Relaxed structures: La2InO2

In La2InO2, every In atom was replaced by Al, Sc, Ga or Y. Each began in the structure of La2InO2, and the atoms and the lattice relaxed within its symmetry.

La2InO2 (I4/mmm), unstable to distortion according to a learned potential, relaxed in LDA (our DFT code) (doubtful: it relaxed to a cell whose proportions differ from the given one's by over 8%):
{"group": "I4/mmm", "cell": {"a": 4.018, "c": 13.772}, "sites": [["In", "2a", 0, 0, 0], ["La", "4e", 0, 0, 0.3362], ["O", "4d", 0, 0.5, 0.25]]}

La2InO2 (I4/mmm), unstable to distortion according to a learned potential, relaxed in HSEsol+SOC (our DFT code):
{"group": "I4/mmm", "cell": {"a": 3.999, "c": 14.906}, "sites": [["In", "2a", 0, 0, 0], ["La", "4e", 0, 0, 0.3315], ["O", "4d", 0, 0.5, 0.25]]}

La2AlO2 (I4/mmm), unstable to distortion according to a learned potential, relaxed in PBEsol (Quantum ESPRESSO):
{"group": "I4/mmm", "cell": {"a": 4.039, "c": 13.673}, "sites": [["Al", "2a", 0, 0, 0], ["La", "4e", 0, 0, 0.3379], ["O", "4d", 0, 0.5, 0.25]]}

La2AlO2 (I4/mmm), unstable to distortion according to a learned potential, relaxed in LDA (our DFT code):
{"group": "I4/mmm", "cell": {"a": 4.008, "c": 13.474}, "sites": [["Al", "2a", 0, 0, 0], ["La", "4e", 0, 0, 0.3386], ["O", "4d", 0, 0.5, 0.25]]}

La2AlO2 (I4/mmm), unstable to distortion according to a learned potential, relaxed in HSE06 (our DFT code):
{"group": "I4/mmm", "cell": {"a": 4.02, "c": 14.762}, "sites": [["Al", "2a", 0, 0, 0], ["La", "4e", 0, 0, 0.3331], ["O", "4d", 0, 0.5, 0.25]]}

La2AlO2 (I4/mmm), unstable to distortion according to a learned potential, relaxed in HSEsol+SOC (our DFT code):
{"group": "I4/mmm", "cell": {"a": 3.987, "c": 14.566}, "sites": [["Al", "2a", 0, 0, 0], ["La", "4e", 0, 0, 0.3339], ["O", "4d", 0, 0.5, 0.25]]}

La2ScO2 (I4/mmm), unstable to distortion according to a learned potential, relaxed in PBEsol (Quantum ESPRESSO):
{"group": "I4/mmm", "cell": {"a": 4.017, "c": 16.095}, "sites": [["La", "4e", 0, 0, 0.3254], ["O", "4d", 0, 0.5, 0.25], ["Sc", "2a", 0, 0, 0]]}

La2ScO2 (I4/mmm), unstable to distortion according to a learned potential, relaxed in LDA (our DFT code) (doubtful: it relaxed to a cell whose proportions differ from the given one's by over 8%):
{"group": "I4/mmm", "cell": {"a": 3.994, "c": 15.471}, "sites": [["La", "4e", 0, 0, 0.3276], ["O", "4d", 0, 0.5, 0.25], ["Sc", "2a", 0, 0, 0]]}

La2ScO2 (I4/mmm), unstable to distortion according to a learned potential, relaxed in HSE06 (our DFT code):
{"group": "I4/mmm", "cell": {"a": 4.011, "c": 17.323}, "sites": [["La", "4e", 0, 0, 0.3209], ["O", "4d", 0, 0.5, 0.25], ["Sc", "2a", 0, 0, 0]]}

La2ScO2 (I4/mmm), unstable to distortion according to a learned potential, relaxed in HSEsol+SOC (our DFT code):
{"group": "I4/mmm", "cell": {"a": 3.979, "c": 17.088}, "sites": [["La", "4e", 0, 0, 0.3217], ["O", "4d", 0, 0.5, 0.25], ["Sc", "2a", 0, 0, 0]]}

La2GaO2 (I4/mmm), unstable to distortion according to a learned potential, relaxed in PBEsol (Quantum ESPRESSO):
{"group": "I4/mmm", "cell": {"a": 4.032, "c": 13.314}, "sites": [["Ga", "2a", 0, 0, 0], ["La", "4e", 0, 0, 0.3406], ["O", "4d", 0, 0.5, 0.25]]}

La2GaO2 (I4/mmm), unstable to distortion according to a learned potential, relaxed in LDA (our DFT code):
{"group": "I4/mmm", "cell": {"a": 3.992, "c": 13.153}, "sites": [["Ga", "2a", 0, 0, 0], ["La", "4e", 0, 0, 0.3414], ["O", "4d", 0, 0.5, 0.25]]}

La2GaO2 (I4/mmm), unstable to distortion according to a learned potential, relaxed in HSE06 (our DFT code):
{"group": "I4/mmm", "cell": {"a": 4.021, "c": 14.435}, "sites": [["Ga", "2a", 0, 0, 0], ["La", "4e", 0, 0, 0.3349], ["O", "4d", 0, 0.5, 0.25]]}

La2GaO2 (I4/mmm), unstable to distortion according to a learned potential, relaxed in HSEsol+SOC (our DFT code):
{"group": "I4/mmm", "cell": {"a": 4.065, "c": 13.036}, "sites": [["Ga", "2a", 0, 0, 0], ["La", "4e", 0, 0, 0.3408], ["O", "4d", 0, 0.5, 0.25]]}

La2YO2 (I4/mmm), relaxed in r2SCAN (our DFT code):
{"group": "I4/mmm", "cell": {"a": 4.051, "c": 17.948}, "sites": [["La", "4e", 0, 0, 0.318], ["O", "4d", 0, 0.5, 0.25], ["Y", "2a", 0, 0, 0]]}

La2YO2 (I4/mmm), relaxed in PBEsol (Quantum ESPRESSO):
{"group": "I4/mmm", "cell": {"a": 4.015, "c": 17.38}, "sites": [["La", "4e", 0, 0, 0.3199], ["O", "4d", 0, 0.5, 0.25], ["Y", "2a", 0, 0, 0]]}

La2YO2 (I4/mmm), relaxed in LDA (our DFT code):
{"group": "I4/mmm", "cell": {"a": 3.989, "c": 16.852}, "sites": [["La", "4e", 0, 0, 0.3213], ["O", "4d", 0, 0.5, 0.25], ["Y", "2a", 0, 0, 0]]}

La2YO2 (I4/mmm), relaxed in HSE06 (our DFT code):
{"group": "I4/mmm", "cell": {"a": 4.048, "c": 17.954}, "sites": [["La", "4e", 0, 0, 0.3174], ["O", "4d", 0, 0.5, 0.25], ["Y", "2a", 0, 0, 0]]}

La2YO2 (I4/mmm), relaxed in HSEsol+SOC (our DFT code):
{"group": "I4/mmm", "cell": {"a": 4.009, "c": 17.777}, "sites": [["La", "4e", 0, 0, 0.318], ["O", "4d", 0, 0.5, 0.25], ["Y", "2a", 0, 0, 0]]}

La2AlO2 (I4/mmm), held on the lattice of La2InO2, relaxed in r2SCAN (our DFT code):
{"group": "I4/mmm", "cell": {"a": 4.044, "c": 14.99}, "sites": [["Al", "2a", 0, 0, 0], ["La", "4e", 0, 0, 0.3324], ["O", "4d", 0, 0.5, 0.25]]}

La2AlO2 (I4/mmm), held on the lattice of La2InO2, relaxed in PBEsol (Quantum ESPRESSO):
{"group": "I4/mmm", "cell": {"a": 4.052, "c": 14.036}, "sites": [["Al", "2a", 0, 0, 0], ["La", "4e", 0, 0, 0.3358], ["O", "4d", 0, 0.5, 0.25]]}

La2AlO2 (I4/mmm), held on the lattice of La2InO2, relaxed in LDA (our DFT code) (doubtful: it relaxed to a cell whose proportions differ from the given one's by over 8%):
{"group": "I4/mmm", "cell": {"a": 4.018, "c": 13.772}, "sites": [["Al", "2a", 0, 0, 0], ["La", "4e", 0, 0, 0.3368], ["O", "4d", 0, 0.5, 0.25]]}

La2AlO2 (I4/mmm), held on the lattice of La2InO2, relaxed in HSE06 (our DFT code):
{"group": "I4/mmm", "cell": {"a": 4.033, "c": 15.217}, "sites": [["Al", "2a", 0, 0, 0], ["La", "4e", 0, 0, 0.3308], ["O", "4d", 0, 0.5, 0.25]]}

La2AlO2 (I4/mmm), held on the lattice of La2InO2, relaxed in HSEsol+SOC (our DFT code):
{"group": "I4/mmm", "cell": {"a": 3.998, "c": 14.908}, "sites": [["Al", "2a", 0, 0, 0], ["La", "4e", 0, 0, 0.3321], ["O", "4d", 0, 0.5, 0.25]]}
